Relaxed structures: Ag3GeS4

A uniaxial stress strained Ag3GeS4 along [001]. Positive strain is tensile. Indices refer to the conventional cell of the ordered crystal (Pmn21). The atoms and the rest of the lattice relaxed, so that the only stress is the imposed one.

Ag3GeS4 (Pmn21), relaxed in PBEsol (VASP):
{"group": "Pmn2_1", "cell": {"a": 7.696, "b": 6.798, "c": 6.575}, "sites": [["Ag", "2a", 0, 0.853, 0.9999], ["Ag", "4b", 0.2463, 0.6747, 0.5063], ["Ge", "2a", 0, 0.1758, 0.4935], ["S", "2a", 0, 0.1792, 0.8343], ["S", "2a", 0, 0.8664, 0.374], ["S", "4b", 0.2382, 0.3297, 0.3804]]}

Ag3GeS4 (Pmn21), -2% uniaxial strain along [001], relaxed in r2SCAN (VASP):
{"group": "Pmn2_1", "cell": {"a": 7.799, "b": 6.97, "c": 6.521}, "sites": [["Ag", "2a", 0, 0.8514, 0.9903], ["Ag", "4b", 0.2391, 0.6777, 0.5026], ["Ge", "2a", 0, 0.1805, 0.4957], ["S", "2a", 0, 0.1816, 0.8371], ["S", "2a", 0, 0.8805, 0.3747], ["S", "4b", 0.2343, 0.3319, 0.3861]]}

Ag3GeS4 (Pmn21), -2% uniaxial strain along [001], relaxed in PBEsol (VASP):
{"group": "Pmn2_1", "cell": {"a": 7.717, "b": 6.886, "c": 6.444}, "sites": [["Ag", "2a", 0, 0.8509, 0.9914], ["Ag", "4b", 0.2409, 0.6755, 0.5025], ["Ge", "2a", 0, 0.1784, 0.4952], ["S", "2a", 0, 0.18, 0.8421], ["S", "2a", 0, 0.8732, 0.3733], ["S", "4b", 0.2377, 0.3325, 0.3841]]}

Ag3GeS4 (Pmn21), -1% uniaxial strain along [001], relaxed in r2SCAN (VASP):
{"group": "Pmn2_1", "cell": {"a": 7.79, "b": 6.927, "c": 6.588}, "sites": [["Ag", "2a", 0, 0.8528, 0.9949], ["Ag", "4b", 0.2421, 0.6771, 0.5046], ["Ge", "2a", 0, 0.1792, 0.4946], ["S", "2a", 0, 0.1813, 0.8328], ["S", "2a", 0, 0.877, 0.3752], ["S", "4b", 0.2346, 0.3304, 0.3842]]}

Ag3GeS4 (Pmn21), -1% uniaxial strain along [001], relaxed in PBEsol (VASP):
{"group": "Pmn2_1", "cell": {"a": 7.711, "b": 6.839, "c": 6.509}, "sites": [["Ag", "2a", 0, 0.8519, 0.9964], ["Ag", "4b", 0.244, 0.6747, 0.5042], ["Ge", "2a", 0, 0.1768, 0.4942], ["S", "2a", 0, 0.1795, 0.838], ["S", "2a", 0, 0.8692, 0.3741], ["S", "4b", 0.2379, 0.3307, 0.382]]}

Ag3GeS4 (Pmn21), +1% uniaxial strain along [001], relaxed in r2SCAN (VASP):
{"group": "Pmn2_1", "cell": {"a": 7.768, "b": 6.836, "c": 6.721}, "sites": [["Ag", "2a", 0, 0.8562, 0.0031], ["Ag", "4b", 0.248, 0.6766, 0.509], ["Ge", "2a", 0, 0.1765, 0.4923], ["S", "2a", 0, 0.1808, 0.8243], ["S", "2a", 0, 0.87, 0.3757], ["S", "4b", 0.2354, 0.3277, 0.3809]]}

Ag3GeS4 (Pmn21), +1% uniaxial strain along [001], relaxed in PBEsol (VASP):
{"group": "Pmn2_1", "cell": {"a": 7.676, "b": 6.762, "c": 6.641}, "sites": [["Ag", "2a", 0, 0.8546, 0.0032], ["Ag", "4b", 0.2481, 0.6747, 0.5084], ["Ge", "2a", 0, 0.1751, 0.493], ["S", "2a", 0, 0.1792, 0.8307], ["S", "2a", 0, 0.8643, 0.3736], ["S", "4b", 0.2386, 0.329, 0.379]]}

Ag3GeS4 (Pmn21), +2% uniaxial strain along [001], relaxed in r2SCAN (VASP):
{"group": "Pmn2_1", "cell": {"a": 7.749, "b": 6.795, "c": 6.787}, "sites": [["Ag", "2a", 0, 0.8584, 0.0064], ["Ag", "4b", 0.2496, 0.323, 0.0115], ["Ge", "2a", 0, 0.1758, 0.4912], ["S", "2a", 0, 0.1809, 0.8201], ["S", "2a", 0, 0.8674, 0.3753], ["S", "4b", 0.2359, 0.327, 0.3796]]}

Ag3GeS4 (Pmn21), +2% uniaxial strain along [001], relaxed in PBEsol (VASP):
{"group": "Pmn2_1", "cell": {"a": 7.66, "b": 6.722, "c": 6.707}, "sites": [["Ag", "2a", 0, 0.8559, 0.0062], ["Ag", "4b", 0.2499, 0.325, 0.0105], ["Ge", "2a", 0, 0.1745, 0.4924], ["S", "2a", 0, 0.1791, 0.8272], ["S", "2a", 0, 0.8621, 0.3733], ["S", "4b", 0.239, 0.3284, 0.3776]]}

Ag3GeS4 (Pmn21), +2% uniaxial strain along [001], other dimensions held, relaxed in r2SCAN (VASP):
{"group": "Pmn2_1", "cell": {"a": 7.783, "b": 6.879, "c": 6.787}, "sites": [["Ag", "2a", 0, 0.8571, 0.0041], ["Ag", "4b", 0.2484, 0.6769, 0.5095], ["Ge", "2a", 0, 0.1769, 0.4923], ["S", "2a", 0, 0.1803, 0.8224], ["S", "2a", 0, 0.8714, 0.3759], ["S", "4b", 0.2351, 0.3277, 0.3808]]}

Ag3GeS4 (Pmn21), +2% uniaxial strain along [001], other dimensions held, relaxed in PBEsol (VASP):
{"group": "Pmn2_1", "cell": {"a": 7.696, "b": 6.798, "c": 6.707}, "sites": [["Ag", "2a", 0, 0.8548, 0.0042], ["Ag", "4b", 0.2486, 0.6747, 0.5086], ["Ge", "2a", 0, 0.1751, 0.4931], ["S", "2a", 0, 0.1784, 0.8293], ["S", "2a", 0, 0.865, 0.3739], ["S", "4b", 0.2383, 0.3288, 0.3787]]}
